Magnetic moments of Ba3CaV4O12 (Pmmm)

The starting structure is that of Ba3SrSn4O12 (Pmmm), with Sn replaced by V, and Sr replaced by Ca.

Method
VASP relaxed the atoms and the lattice in PBE+U, with PBE PAW potentials (O, Ca_pv, V_pv, Ba_sv_GW), a 520 eV cutoff, Gaussian smearing of 0.05 eV, U = 3.25 eV on V d and 6×4×2 k-points along the computed cell's own vectors. r2SCAN was run once at that geometry, with no U, from the same starting spins. The spins are collinear and spin–orbit coupling is left out, so no moment has an orbital part. An atom's moment is the part within a sphere round it, so the atoms' moments needn't add up to the cell's. In a test, such moments on V to Ni lay typically 0.2 to 0.4 μB from measured ordered moments. In a test, a search of spin orders like the one below ended with antiparallel spins for three in four known antiferromagnets, and with parallel ones for seven in eight ferromagnets.

Computing times, on virtual CPUs of a shared server
Method | k-points | Work | Runs | Total CPU time
PBE+U (VASP) | 6×4×2 | 1 cell of 20 atoms, relaxed | 7 | 12 h
r2SCAN (VASP) | 6×4×2 | 1 cell of 20 atoms, fixed geometry | 1 | 62 min
A total includes any relaxation, mostly from another method's geometry, and further runs for band edges, spin states, other properties or references, whose cells and meshes can differ.

A machine-learned potential finds that the relaxed structure, once disturbed, distorts and gains about 15 meV per atom or more. In a metal, r2SCAN tends to overstate moments. The PBE+U formation energy is against the pure elements, each relaxed by the same method but with no U on V. It includes the fitted corrections of Wang et al. (2021) that the Materials Project uses: −0.687 eV for each O and −1.700 eV for each V. In a test on known compounds, such values lay typically 0.05 eV per atom from measured enthalpies, and over 0.18 in one case of ten. It doesn't show whether the crystal is stable against other compounds.

Structure
The crystal is orthorhombic, Pmmm (No. 47), with a = 3.907 Å, b = 5.645 Å, c = 11.228 Å. These and the sites are of the conventional cell, and the computed one has 20 atoms.

Element | Site | Position | Spin moment in PBE+U (μB) | Spin moment in r2SCAN (μB)
O | 4u | 0, 0.2524, 0.3715 | −0.03 | −0.03
O | 4u | 0, 0.2586, 0.1201 | −0.03 | −0.04
O | 1d | 1/2, 0, 1/2 | −0.07 | −0.07
O | 2t | 1/2, 1/2, 0.2414 | −0.10 | −0.05
O | 1b | 1/2, 0, 0 | −0.06 | −0.06
Ca | 1f | 1/2, 1/2, 0 | 0.00 | 0.00
V | 1c | 0, 0, 1/2 | 1.20 | 1.24
V | 2r | 0, 1/2, 0.2444 | 1.01 | 0.94
V | 1a | 0, 0, 0 | 1.14 | 1.13
Ba | 2s | 1/2, 0, 0.2480 | 0.00 | 0.00
Ba | 1h | 1/2, 1/2, 1/2 | 0.00 | 0.00

Results
Property | Method and value
Net spin moment of the 20-atom cell | PBE+U gives 4.00 μB, r2SCAN gives 4.00 μB
Formation energy | PBE+U gives −2.856 eV/atom
Volume | PBE+U gives 12.38 Å³ per atom

In PBE+U the state given has parallel spins, and no gap or one of under 0.1 eV. Its spins started with sizes of 3 μB on V. The crystal was first relaxed from a start with parallel spins, and two other patterns of signs were then tried at that geometry. The first state is the one given. The nearest other had antiparallel spins that don't cancel, with a net moment of 2.00 μB for this cell, and lay 21 meV per atom of V above it. An order that wasn't tried may lie lower. The relaxation kept the symmetry of the atoms and their starting spins. Any distortions of under 0.02 Å were then averaged out.